Relaxed structures: AgTlSn2Cl6

One point defect at a time was put into AgTlSn2Cl6: Sn vacancy (6-fold site); Ag-on-Sn antisite (6-fold site). The perfect cell has 30 atoms. Its lattice was held, and the atoms relaxed.

AgTlSn2Cl6 (P1), relaxed in PBEsol:
30
Lattice="0.0777 4.6235 -6.5312 0.5708 -8.7503 -6.5941 -9.8136 -6.6849 0.0184" pbc="T T T"
Tl 0.633 -4.112 -13.1
Sn -5.918 -7.864 -11.719
Cl -0.566 -2.649 -10.654
Cl -4.765 -5.795 -10.647
Ag -9.195 -6.601 -9.663
Ag -2.489 -6.602 -9.697
Cl -7.156 -8.321 -9.445
Sn -9.282 -10.365 -8.511
Sn -6.175 -3.679 -8.496
Cl -4.936 -11.427 -7.947
Cl -8.536 -4.739 -7.899
Cl -1.829 -4.741 -7.932
Cl -3.197 -8.149 -7.394
Cl -0.091 -1.463 -7.379
Cl -6.797 -1.462 -7.346
Tl -6.151 -8.734 -6.536
Tl -3.045 -2.048 -6.521
Cl -8.159 -10.957 -5.629
Cl -5.052 -4.271 -5.614
Cl -1.945 2.415 -5.599
Sn -2.889 -5.801 -5.173
Sn -9.596 -5.8 -5.139
Cl -7.351 -7.271 -4.09
Cl -8.442 -3.731 -4.067
Cl -1.735 -3.732 -4.101
Cl -4.244 -0.585 -4.075
Ag -6.166 -4.538 -3.117
Cl -4.127 -6.258 -2.899
Cl -1.02 0.428 -2.884
Sn -3.146 -1.616 -1.95

A neutral Sn vacancy (6-fold site) in AgTlSn2Cl6 (P1), 30-atom cell, relaxed in PBEsol:
29
Lattice="0.0777 4.6235 -6.5312 0.5708 -8.7503 -6.5941 -9.8136 -6.6849 0.0184" pbc="T T T"
Cl -0.989 -3.307 -10.773
Cl -4.989 -5.377 -10.579
Ag -2.783 -6.549 -10.177
Cl -4.057 -8.849 -9.993
Cl -7.778 -8.879 -9.592
Ag -9.298 -6.82 -9.002
Sn 0.334 -3.769 -8.818
Sn -5.871 -3.65 -8.679
Cl -1.376 -5.474 -8.254
Cl -8.182 -4.863 -7.979
Cl -4.612 -11.534 -7.605
Cl -0.621 -1.971 -7.46
Cl -6.761 -1.292 -7.404
Cl -8.124 -11.259 -6.985
Cl -2.729 -8.414 -6.965
Tl -9.208 -14.355 -6.927
Tl -5.798 -8.883 -6.745
Tl -3.961 -0.801 -6.236
Cl -1.949 1.9 -5.731
Sn -9.399 -5.719 -5.118
Sn -3.054 -5.559 -5.003
Cl -4.898 -3.721 -4.919
Cl -6.957 -7.082 -4.189
Cl -1.334 -3.951 -4.093
Cl -8.73 -3.511 -3.689
Cl -0.707 -0.036 -3.103
Ag -6.271 -4.381 -2.855
Cl -3.808 -6.272 -2.706
Sn -3.05 -1.602 -1.987

A neutral Ag-on-Sn antisite (6-fold site) in AgTlSn2Cl6 (P1), 30-atom cell, relaxed in PBEsol:
30
Lattice="0.0777 4.6235 -6.5312 0.5708 -8.7503 -6.5941 -9.8136 -6.6849 0.0184" pbc="T T T"
Ag -6.007 -8.053 -11.801
Cl -0.847 -3.019 -10.719
Cl -5.12 -5.698 -10.484
Cl -7.483 -8.665 -9.691
Ag -2.958 -6.541 -9.525
Ag -9.148 -6.775 -9.261
Sn 0.459 -3.748 -8.629
Sn -5.94 -3.674 -8.547
Cl -8.298 -4.752 -7.87
Cl -1.899 -4.754 -7.856
Cl -3.414 -8.149 -7.303
Cl 0.001 -1.658 -7.169
Cl -6.501 -1.345 -7.16
Tl -9.003 -14.963 -6.726
Cl -7.992 -11.733 -6.536
Tl -6.324 -9.04 -6.531
Tl -3.121 -1.895 -6.353
Cl -1.704 2.56 -6.124
Cl -4.911 -4.155 -5.333
Sn -9.578 -5.579 -5.175
Sn -2.81 -5.764 -5.079
Cl -4.515 -0.257 -4.157
Cl -7.201 -7.144 -3.982
Cl -1.438 -3.853 -3.993
Cl -8.435 -3.572 -4.002
Ag -6.159 -4.567 -2.974
Cl -1.248 0.899 -3.007
Cl -3.927 -6.27 -2.783
Sn -3.218 -1.432 -2.065
Cl -5.28 -2.742 -1.263
